Relaxed structures: LaVO3

In LaVO3, every V atom was replaced by Al, Fe or Ga. Each began in the structure of LaVO3, and the atoms and the lattice relaxed within its symmetry.

LaVO3 (Imma), spin-polarized, relaxed in PBEsol:
{"group": "Imma", "cell": {"a": 5.433, "b": 7.681, "c": 5.504}, "sites": [["La", "4e", 0, 0.25, 0.5034], ["O", "4e", 0, 0.25, 0.06], ["O", "8g", 0.25, 0.0316, 0.75], ["V", "4a", 0, 0, 0]]}

LaVO3 (Imma), spin-polarized, relaxed in HSE06:
{"group": "Imma", "cell": {"a": 5.455, "b": 7.852, "c": 5.602}, "sites": [["La", "4e", 0, 0.25, 0.506], ["O", "4e", 0, 0.25, 0.0815], ["O", "8g", 0.25, 0.0466, 0.75], ["V", "4a", 0, 0, 0]]}

LaVO3 (Imma), spin-polarized, relaxed in HSE12:
{"group": "Imma", "cell": {"a": 5.454, "b": 7.841, "c": 5.596}, "sites": [["La", "4e", 0, 0.25, 0.5059], ["O", "4e", 0, 0.25, 0.0813], ["O", "8g", 0.25, 0.0463, 0.75], ["V", "4a", 0, 0, 0]]}

LaAlO3 (Imma), relaxed in PBEsol:
{"group": "Imma", "cell": {"a": 5.34, "b": 7.54, "c": 5.363}, "sites": [["Al", "4a", 0, 0, 0], ["La", "4e", 0, 0.25, 0.5014], ["O", "4e", 0, 0.25, 0.0438], ["O", "8g", 0.25, 0.0226, 0.75]]}

LaAlO3 (Imma), relaxed in HSE12:
{"group": "Imma", "cell": {"a": 5.336, "b": 7.539, "c": 5.354}, "sites": [["Al", "4a", 0, 0, 0], ["La", "4e", 0, 0.25, 0.501], ["O", "4e", 0, 0.25, 0.0392], ["O", "8g", 0.25, 0.0201, 0.75]]}

LaFeO3 (Imma), spin-polarized, relaxed in PBEsol:
{"group": "Imma", "cell": {"a": 5.473, "b": 7.771, "c": 5.552}, "sites": [["Fe", "4a", 0, 0, 0], ["La", "4e", 0, 0.25, 0.5086], ["O", "4e", 0, 0.25, 0.0845], ["O", "8g", 0.25, 0.0466, 0.75]]}

LaFeO3 (Imma), spin-polarized, relaxed in HSE06:
{"group": "Imma", "cell": {"a": 5.521, "b": 7.837, "c": 5.576}, "sites": [["Fe", "4a", 0, 0, 0], ["La", "4e", 0, 0.25, 0.4906], ["O", "4e", 0, 0.25, 0.9154], ["O", "8g", 0.25, 0.0467, 0.25]]}

LaFeO3 (Imma), spin-polarized, relaxed in HSE12:
{"group": "Imma", "cell": {"a": 5.512, "b": 7.823, "c": 5.569}, "sites": [["Fe", "4a", 0, 0, 0], ["La", "4e", 0, 0.25, 0.491], ["O", "4e", 0, 0.25, 0.9166], ["O", "8g", 0.25, 0.046, 0.25]]}

LaGaO3 (Imma), relaxed in PBEsol:
{"group": "Imma", "cell": {"a": 5.466, "b": 7.735, "c": 5.531}, "sites": [["Ga", "4a", 0, 0, 0], ["La", "4e", 0, 0.25, 0.5071], ["O", "4e", 0, 0.25, 0.0778], ["O", "8g", 0.25, 0.0428, 0.75]]}

LaGaO3 (Imma), relaxed in HSE12:
{"group": "Imma", "cell": {"a": 5.464, "b": 7.738, "c": 5.518}, "sites": [["Ga", "4a", 0, 0, 0], ["La", "4e", 0, 0.25, 0.5065], ["O", "4e", 0, 0.25, 0.0745], ["O", "8g", 0.25, 0.0406, 0.75]]}

LaAlO3 (Imma), held on the lattice of LaVO3, relaxed in PBEsol:
{"group": "Imma", "cell": {"a": 5.433, "b": 7.681, "c": 5.504}, "sites": [["Al", "4a", 0, 0, 0], ["La", "4e", 0, 0.25, 0.5026], ["O", "4e", 0, 0.25, 0.0548], ["O", "8g", 0.25, 0.0287, 0.75]]}

LaAlO3 (Imma), held on the lattice of LaVO3, relaxed in r2SCAN:
{"group": "Imma", "cell": {"a": 5.494, "b": 7.796, "c": 5.609}, "sites": [["Al", "4a", 0, 0, 0], ["La", "4e", 0, 0.25, 0.4977], ["O", "4e", 0, 0.25, 0.946], ["O", "8g", 0.25, 0.0282, 0.25]]}

LaAlO3 (Imma), held on the lattice of LaVO3, relaxed in HSE06:
{"group": "Imma", "cell": {"a": 5.455, "b": 7.849, "c": 5.603}, "sites": [["Al", "4a", 0, 0, 0], ["La", "4e", 0, 0.25, 0.496], ["O", "4e", 0, 0.25, 0.9408], ["O", "8g", 0.25, 0.0314, 0.25]]}

LaAlO3 (Imma), held on the lattice of LaVO3, relaxed in HSE12:
{"group": "Imma", "cell": {"a": 5.454, "b": 7.839, "c": 5.597}, "sites": [["Al", "4a", 0, 0, 0], ["La", "4e", 0, 0.25, 0.5037], ["O", "4e", 0, 0.25, 0.0579], ["O", "8g", 0.25, 0.0306, 0.75]]}
